Relaxed structures: Hf4TiSSe9

In Hf4TiSSe9, every Hf atom was replaced by V, Mo, Sn or Pt. Each began in the structure of Hf4TiSSe9, and the atoms and the lattice relaxed within its symmetry.

Hf4TiSSe9 (P3m1), relaxed in rVV10:
{"group": "P3m1", "cell": {"a": 3.746, "c": 30.639}, "sites": [["Hf", "1b", "1/3", "2/3", 0.1986], ["Hf", "1b", "1/3", "2/3", 0.4023], ["Hf", "1b", "1/3", "2/3", 0.6059], ["Hf", "1b", "1/3", "2/3", 0.995], ["S", "1a", 0, 0, 0.7548], ["Se", "1a", 0, 0, 0.1462], ["Se", "1a", 0, 0, 0.3498], ["Se", "1a", 0, 0, 0.5534], ["Se", "1a", 0, 0, 0.9425], ["Se", "1c", "2/3", "1/3", 0.0475], ["Se", "1c", "2/3", "1/3", 0.2511], ["Se", "1c", "2/3", "1/3", 0.4548], ["Se", "1c", "2/3", "1/3", 0.6584], ["Se", "1c", "2/3", "1/3", 0.8451], ["Ti", "1b", "1/3", "2/3", 0.7947]]}

Hf4TiSSe9 (P3m1), relaxed in r2SCAN+rVV10:
{"group": "P3m1", "cell": {"a": 3.705, "c": 30.684}, "sites": [["Hf", "1b", "1/3", "2/3", 0.1987], ["Hf", "1b", "1/3", "2/3", 0.4022], ["Hf", "1b", "1/3", "2/3", 0.6056], ["Hf", "1b", "1/3", "2/3", 0.9952], ["S", "1a", 0, 0, 0.7553], ["Se", "1a", 0, 0, 0.1473], ["Se", "1a", 0, 0, 0.3508], ["Se", "1a", 0, 0, 0.5542], ["Se", "1a", 0, 0, 0.9438], ["Se", "1c", "2/3", "1/3", 0.0467], ["Se", "1c", "2/3", "1/3", 0.2501], ["Se", "1c", "2/3", "1/3", 0.4537], ["Se", "1c", "2/3", "1/3", 0.6571], ["Se", "1c", "2/3", "1/3", 0.8442], ["Ti", "1b", "1/3", "2/3", 0.7951]]}

V4TiSSe9 (P3m1), spin-polarized, relaxed in r2SCAN+rVV10 (doubtful):
{"group": "P3m1", "cell": {"a": 3.421, "c": 30.401}, "sites": [["S", "1a", 0, 0, 0.7499], ["Se", "1a", 0, 0, 0.1503], ["Se", "1a", 0, 0, 0.3507], ["Se", "1a", 0, 0, 0.5511], ["Se", "1a", 0, 0, 0.9498], ["Se", "1c", "2/3", "1/3", 0.0502], ["Se", "1c", "2/3", "1/3", 0.2506], ["Se", "1c", "2/3", "1/3", 0.451], ["Se", "1c", "2/3", "1/3", 0.6515], ["Se", "1c", "2/3", "1/3", 0.8477], ["Ti", "1b", "1/3", "2/3", 0.7947], ["V", "1b", "1/3", "2/3", 0.2005], ["V", "1b", "1/3", "2/3", 0.4008], ["V", "1b", "1/3", "2/3", 0.6013], ["V", "1b", "1/3", "2/3", 0]]}

Mo4TiSSe9 (P3m1), unstable to distortion according to a learned potential, relaxed in r2SCAN+rVV10:
{"group": "P3m1", "cell": {"a": 3.345, "c": 31.732}, "sites": [["Mo", "1b", "1/3", "2/3", 0.1994], ["Mo", "1b", "1/3", "2/3", 0.402], ["Mo", "1b", "1/3", "2/3", 0.6049], ["Mo", "1b", "1/3", "2/3", 0.9965], ["S", "1a", 0, 0, 0.7506], ["Se", "1a", 0, 0, 0.147], ["Se", "1a", 0, 0, 0.3495], ["Se", "1a", 0, 0, 0.5526], ["Se", "1a", 0, 0, 0.9441], ["Se", "1c", "2/3", "1/3", 0.0488], ["Se", "1c", "2/3", "1/3", 0.2519], ["Se", "1c", "2/3", "1/3", 0.4544], ["Se", "1c", "2/3", "1/3", 0.6573], ["Se", "1c", "2/3", "1/3", 0.8463], ["Ti", "1b", "1/3", "2/3", 0.7948]]}

Sn4TiSSe9 (P3m1), relaxed in r2SCAN+rVV10:
{"group": "P3m1", "cell": {"a": 3.766, "c": 30.881}, "sites": [["S", "1a", 0, 0, 0.7569], ["Se", "1a", 0, 0, 0.1464], ["Se", "1a", 0, 0, 0.351], ["Se", "1a", 0, 0, 0.5554], ["Se", "1a", 0, 0, 0.9419], ["Se", "1c", "2/3", "1/3", 0.0452], ["Se", "1c", "2/3", "1/3", 0.2498], ["Se", "1c", "2/3", "1/3", 0.4543], ["Se", "1c", "2/3", "1/3", 0.6587], ["Se", "1c", "2/3", "1/3", 0.8435], ["Sn", "1b", "1/3", "2/3", 0.1981], ["Sn", "1b", "1/3", "2/3", 0.4027], ["Sn", "1b", "1/3", "2/3", 0.607], ["Sn", "1b", "1/3", "2/3", 0.9935], ["Ti", "1b", "1/3", "2/3", 0.7955]]}

Pt4TiSSe9 (P3m1), relaxed in rVV10:
{"group": "P3m1", "cell": {"a": 3.769, "c": 26.809}, "sites": [["Pt", "1b", "1/3", "2/3", 0.0041], ["Pt", "1b", "1/3", "2/3", 0.2012], ["Pt", "1b", "1/3", "2/3", 0.3989], ["Pt", "1b", "1/3", "2/3", 0.5964], ["S", "1a", 0, 0, 0.7497], ["Se", "1a", 0, 0, 0.151], ["Se", "1a", 0, 0, 0.3487], ["Se", "1a", 0, 0, 0.5465], ["Se", "1a", 0, 0, 0.9539], ["Se", "1c", "2/3", "1/3", 0.0541], ["Se", "1c", "2/3", "1/3", 0.2514], ["Se", "1c", "2/3", "1/3", 0.4491], ["Se", "1c", "2/3", "1/3", 0.6467], ["Se", "1c", "2/3", "1/3", 0.8526], ["Ti", "1b", "1/3", "2/3", 0.7956]]}

Pt4TiSSe9 (P3m1), held on the lattice of Hf4TiSSe9, relaxed in rVV10:
{"group": "P3m1", "cell": {"a": 3.748, "c": 30.628}, "sites": [["Pt", "1b", "1/3", "2/3", 0.0016], ["Pt", "1b", "1/3", "2/3", 0.1985], ["Pt", "1b", "1/3", "2/3", 0.4018], ["Pt", "1b", "1/3", "2/3", 0.6001], ["S", "1a", 0, 0, 0.7541], ["Se", "1a", 0, 0, 0.1538], ["Se", "1a", 0, 0, 0.3571], ["Se", "1a", 0, 0, 0.5554], ["Se", "1a", 0, 0, 0.9568], ["Se", "1c", "2/3", "1/3", 0.0463], ["Se", "1c", "2/3", "1/3", 0.2433], ["Se", "1c", "2/3", "1/3", 0.4466], ["Se", "1c", "2/3", "1/3", 0.6448], ["Se", "1c", "2/3", "1/3", 0.8453], ["Ti", "1b", "1/3", "2/3", 0.7944]]}

Pt4TiSSe9 (P3m1), held on the lattice of Hf4TiSSe9, relaxed in r2SCAN+rVV10:
{"group": "P3m1", "cell": {"a": 3.707, "c": 30.673}, "sites": [["Pt", "1b", "1/3", "2/3", 0.0005], ["Pt", "1b", "1/3", "2/3", 0.199], ["Pt", "1b", "1/3", "2/3", 0.4017], ["Pt", "1b", "1/3", "2/3", 0.6009], ["S", "1a", 0, 0, 0.7547], ["Se", "1a", 0, 0, 0.156], ["Se", "1a", 0, 0, 0.3586], ["Se", "1a", 0, 0, 0.5578], ["Se", "1a", 0, 0, 0.9574], ["Se", "1c", "2/3", "1/3", 0.0435], ["Se", "1c", "2/3", "1/3", 0.2421], ["Se", "1c", "2/3", "1/3", 0.4447], ["Se", "1c", "2/3", "1/3", 0.6439], ["Se", "1c", "2/3", "1/3", 0.8443], ["Ti", "1b", "1/3", "2/3", 0.7949]]}
